Relaxed structures: Th2NAsO

In Th2NAsO, one N atom in 6 was replaced by C or P. All runs used one cell of 30 atoms, in which the atoms and the lattice relaxed.

C substituting for N in Th2NAsO (P3m1), 1 in 6, spin-polarized, relaxed in HSE06 (VASP):
{"group": "P31m", "cell": {"a": 7.03, "c": 13.904}, "sites": [["As", "3c", 0, 0.6689, 0.6446], ["As", "3c", 0, 0.6697, 0.1453], ["C", "1a", 0, 0, 0.9527], ["N", "1a", 0, 0, 0.4497], ["N", "2b", "1/3", "2/3", 0.4498], ["N", "2b", "1/3", "2/3", 0.9494], ["O", "3c", 0, 0.3341, 0.3273], ["O", "3c", 0, 0.3366, 0.826], ["Th", "1a", 0, 0, 0.2826], ["Th", "1a", 0, 0, 0.7839], ["Th", "2b", "1/3", "2/3", 0.2825], ["Th", "2b", "1/3", "2/3", 0.7816], ["Th", "3c", 0, 0.3336, 0.4998], ["Th", "3c", 0, 0.3447, 0.9998]]}

C substituting for N in Th2NAsO (P3m1), 1 in 6, spin-polarized, relaxed in PBEsol (VASP) (doubtful):
{"group": "P31m", "cell": {"a": 6.966, "c": 13.938}, "sites": [["As", "3c", 0, 0.3324, 0.3563], ["As", "3c", 0, 0.3331, 0.8543], ["C", "1a", 0, 0, 0.0464], ["N", "1a", 0, 0, 0.5497], ["N", "2b", "1/3", "2/3", 0.0504], ["N", "2b", "1/3", "2/3", 0.5496], ["O", "3c", 0, 0.663, 0.175], ["O", "3c", 0, 0.6669, 0.6727], ["Th", "1a", 0, 0, 0.216], ["Th", "1a", 0, 0, 0.7171], ["Th", "2b", "1/3", "2/3", 0.217], ["Th", "2b", "1/3", "2/3", 0.7171], ["Th", "3c", 0, 0.6613, 0.0007], ["Th", "3c", 0, 0.6663, 0.5004]]}

C substituting for N in Th2NAsO (P3m1), 1 in 6, spin-polarized, relaxed in r2SCAN (VASP):
{"group": "P31m", "cell": {"a": 7.057, "c": 13.96}, "sites": [["As", "3c", 0, 0.3307, 0.8547], ["As", "3c", 0, 0.3312, 0.3555], ["C", "1a", 0, 0, 0.0478], ["N", "1a", 0, 0, 0.5503], ["N", "2b", "1/3", "2/3", 0.0505], ["N", "2b", "1/3", "2/3", 0.5501], ["O", "3c", 0, 0.6631, 0.1741], ["O", "3c", 0, 0.6659, 0.6727], ["Th", "1a", 0, 0, 0.2164], ["Th", "1a", 0, 0, 0.7174], ["Th", "2b", "1/3", "2/3", 0.2182], ["Th", "2b", "1/3", "2/3", 0.7174], ["Th", "3c", 0, 0.656, 0.0002], ["Th", "3c", 0, 0.6663, 0.5002]]}

P substituting for N in Th2NAsO (P3m1), 1 in 6, relaxed in HSE06 (VASP):
{"group": "P31m", "cell": {"a": 7.087, "c": 14.03}, "sites": [["As", "3c", 0, 0.6656, 0.6414], ["As", "3c", 0, 0.6716, 0.1493], ["N", "1a", 0, 0, 0.4494], ["N", "2b", "1/3", "2/3", 0.4491], ["N", "2b", "1/3", "2/3", 0.9524], ["O", "3c", 0, 0.3335, 0.3287], ["O", "3c", 0, 0.3529, 0.8244], ["P", "1a", 0, 0, 0.9554], ["Th", "1a", 0, 0, 0.2846], ["Th", "1a", 0, 0, 0.7637], ["Th", "2b", "1/3", "2/3", 0.2834], ["Th", "2b", "1/3", "2/3", 0.7827], ["Th", "3c", 0, 0.3336, 0.4976], ["Th", "3c", 0, 0.3683, 0.0039]]}

P substituting for N in Th2NAsO (P3m1), 1 in 6, relaxed in PBEsol (VASP):
{"group": "P31m", "cell": {"a": 7.039, "c": 13.955}, "sites": [["As", "3c", 0, 0.3278, 0.8514], ["As", "3c", 0, 0.3346, 0.3585], ["N", "1a", 0, 0, 0.5494], ["N", "2b", "1/3", "2/3", 0.0489], ["N", "2b", "1/3", "2/3", 0.5502], ["O", "3c", 0, 0.6532, 0.1761], ["O", "3c", 0, 0.6666, 0.6718], ["P", "1a", 0, 0, 0.0407], ["Th", "1a", 0, 0, 0.233], ["Th", "1a", 0, 0, 0.7153], ["Th", "2b", "1/3", "2/3", 0.2186], ["Th", "2b", "1/3", "2/3", 0.7171], ["Th", "3c", 0, 0.6313, 0.9964], ["Th", "3c", 0, 0.6663, 0.5018]]}

P substituting for N in Th2NAsO (P3m1), 1 in 6, relaxed in r2SCAN (VASP):
{"group": "P31m", "cell": {"a": 7.112, "c": 14.081}, "sites": [["As", "3c", 0, 0.3291, 0.8507], ["As", "3c", 0, 0.3341, 0.3585], ["N", "1a", 0, 0, 0.5505], ["N", "2b", "1/3", "2/3", 0.048], ["N", "2b", "1/3", "2/3", 0.5507], ["O", "3c", 0, 0.6487, 0.1759], ["O", "3c", 0, 0.6665, 0.6713], ["P", "1a", 0, 0, 0.0439], ["Th", "1a", 0, 0, 0.2353], ["Th", "1a", 0, 0, 0.7155], ["Th", "2b", "1/3", "2/3", 0.2177], ["Th", "2b", "1/3", "2/3", 0.7165], ["Th", "3c", 0, 0.632, 0.9963], ["Th", "3c", 0, 0.6664, 0.5023]]}
